Relaxed structures: SnHf2S2Se4

In SnHf2S2Se4, every Sn atom was replaced by Ti, V, Zr or W. Each began in the structure of SnHf2S2Se4, and the atoms and the lattice relaxed within its symmetry.

SnHf2S2Se4 (C2), relaxed in r2SCAN+rVV10 (our DFT code):
{"group": "C2", "cell": {"a": 6.455, "b": 11.262, "c": 6.206, "beta": 90.06}, "sites": [["Hf", "2a", 0, 0.3277, 0], ["Hf", "2a", 0, 0.6676, 0], ["S", "4c", 0.1717, 0.1696, 0.2282], ["Se", "4c", 0.1645, 0.4997, 0.2547], ["Se", "4c", 0.1688, 0.8324, 0.2565], ["Sn", "2a", 0, 0.0013, 0]]}

SnHf2S2Se4 (C2), relaxed in BEEF-vdW (VASP):
{"group": "C2", "cell": {"a": 6.516, "b": 11.414, "c": 6.655, "beta": 90.26}, "sites": [["Hf", "2a", 0, 0.3259, 0], ["Hf", "2a", 0, 0.6682, 0], ["S", "4c", 0.1749, 0.1716, 0.2135], ["Se", "4c", 0.1636, 0.4998, 0.2396], ["Se", "4c", 0.1716, 0.8314, 0.2434], ["Sn", "2a", 0, 0.0004, 0]]}

TiHf2S2Se4 (C2), relaxed in rVV10 (our DFT code):
{"group": "C2", "cell": {"a": 6.392, "b": 11.042, "c": 6.084, "beta": 90.11}, "sites": [["Hf", "2a", 0, 0.3283, 0], ["Hf", "2a", 0, 0.6655, 0], ["S", "4c", 0.1654, 0.1622, 0.2311], ["Se", "4c", 0.1613, 0.8402, 0.2608], ["Se", "4c", 0.1764, 0.4994, 0.262], ["Ti", "2a", 0, 0.0026, 0]]}

TiHf2S2Se4 (C2), relaxed in BEEF-vdW (VASP):
{"group": "C2", "cell": {"a": 6.37, "b": 11.004, "c": 6.534, "beta": 90.31}, "sites": [["Hf", "2a", 0, 0.3285, 0], ["Hf", "2a", 0, 0.6656, 0], ["S", "4c", 0.1665, 0.1625, 0.2127], ["Se", "4c", 0.1622, 0.8401, 0.242], ["Se", "4c", 0.1767, 0.4992, 0.2428], ["Ti", "2a", 0, 0.0024, 0]]}

VHf2S2Se4 (C2), spin-polarized, relaxed in rVV10 (our DFT code):
{"group": "C2", "cell": {"a": 6.339, "b": 10.928, "c": 6.049, "beta": 90.04}, "sites": [["Hf", "2a", 0, 0.3258, 0], ["Hf", "2a", 0, 0.6634, 0], ["S", "4c", 0.1644, 0.1619, 0.2332], ["Se", "4c", 0.1591, 0.8439, 0.2625], ["Se", "4c", 0.1792, 0.5008, 0.2645], ["V", "2a", 0, 0.9976, 0]]}

VHf2S2Se4 (C2), spin-polarized, relaxed in BEEF-vdW (VASP):
{"group": "C2", "cell": {"a": 6.306, "b": 10.876, "c": 6.507, "beta": 90.1}, "sites": [["Hf", "2a", 0, 0.3258, 0], ["Hf", "2a", 0, 0.6627, 0], ["S", "4c", 0.165, 0.1626, 0.2144], ["Se", "4c", 0.1592, 0.8444, 0.2442], ["Se", "4c", 0.1786, 0.5008, 0.2457], ["V", "2a", 0, 0.9959, 0]]}

ZrHf2S2Se4 (C2), relaxed in BEEF-vdW (VASP):
{"group": "C2", "cell": {"a": 6.491, "b": 11.244, "c": 6.573, "beta": 90.75}, "sites": [["Hf", "2a", 0, 0.3295, 0], ["Hf", "2a", 0, 0.6664, 0], ["S", "4c", 0.1735, 0.1684, 0.2132], ["Se", "4c", 0.166, 0.499, 0.2435], ["Se", "4c", 0.1699, 0.8334, 0.2439], ["Zr", "2a", 0, 0.0026, 0]]}

WHf2S2Se4 (C2), relaxed in rVV10 (our DFT code):
{"group": "C2", "cell": {"a": 6.254, "b": 10.782, "c": 6.155, "beta": 90.15}, "sites": [["Hf", "2a", 0, 0.3285, 0], ["Hf", "2a", 0, 0.6659, 0], ["S", "4c", 0.1644, 0.1618, 0.2386], ["Se", "4c", 0.1624, 0.84, 0.2681], ["Se", "4c", 0.1773, 0.5003, 0.2686], ["W", "2a", 0, 0.0015, 0]]}

WHf2S2Se4 (C2), relaxed in BEEF-vdW (VASP):
{"group": "C2", "cell": {"a": 6.216, "b": 10.716, "c": 6.553, "beta": 90.22}, "sites": [["Hf", "2a", 0, 0.3288, 0], ["Hf", "2a", 0, 0.6659, 0], ["S", "4c", 0.1647, 0.1619, 0.2215], ["Se", "4c", 0.1626, 0.8402, 0.2517], ["Se", "4c", 0.1776, 0.5002, 0.2515], ["W", "2a", 0, 0.0006, 0]]}

VHf2S2Se4 (C2), held on the lattice of SnHf2S2Se4, spin-polarized, relaxed in r2SCAN+rVV10 (our DFT code):
{"group": "C2", "cell": {"a": 6.456, "b": 11.262, "c": 6.205, "beta": 90.05}, "sites": [["Hf", "2a", 0, 0.3262, 0], ["Hf", "2a", 0, 0.6642, 0], ["S", "4c", 0.1647, 0.1623, 0.2156], ["Se", "4c", 0.1587, 0.8431, 0.2442], ["Se", "4c", 0.1754, 0.4997, 0.2455], ["V", "2a", 0, 0.9996, 0]]}

VHf2S2Se4 (C2), held on the lattice of SnHf2S2Se4, spin-polarized, relaxed in rVV10 (our DFT code):
{"group": "C2", "cell": {"a": 6.556, "b": 11.512, "c": 6.082, "beta": 90.36}, "sites": [["Hf", "2a", 0, 0.3378, 0], ["Hf", "2a", 0, 0.6758, 0], ["S", "4c", 0.164, 0.8367, 0.7795], ["Se", "4c", 0.1564, 0.1552, 0.7486], ["Se", "4c", 0.1755, 0.4996, 0.7473], ["V", "2a", 0, 0.0035, 0]]}

VHf2S2Se4 (C2), held on the lattice of SnHf2S2Se4, spin-polarized, relaxed in BEEF-vdW (VASP):
{"group": "C2", "cell": {"a": 6.517, "b": 11.413, "c": 6.658, "beta": 90.08}, "sites": [["Hf", "2a", 0, 0.3241, 0], ["Hf", "2a", 0, 0.6616, 0], ["S", "4c", 0.1663, 0.1642, 0.2001], ["Se", "4c", 0.1583, 0.8452, 0.23], ["Se", "4c", 0.1768, 0.5007, 0.2306], ["V", "2a", 0, 0.9941, 0]]}
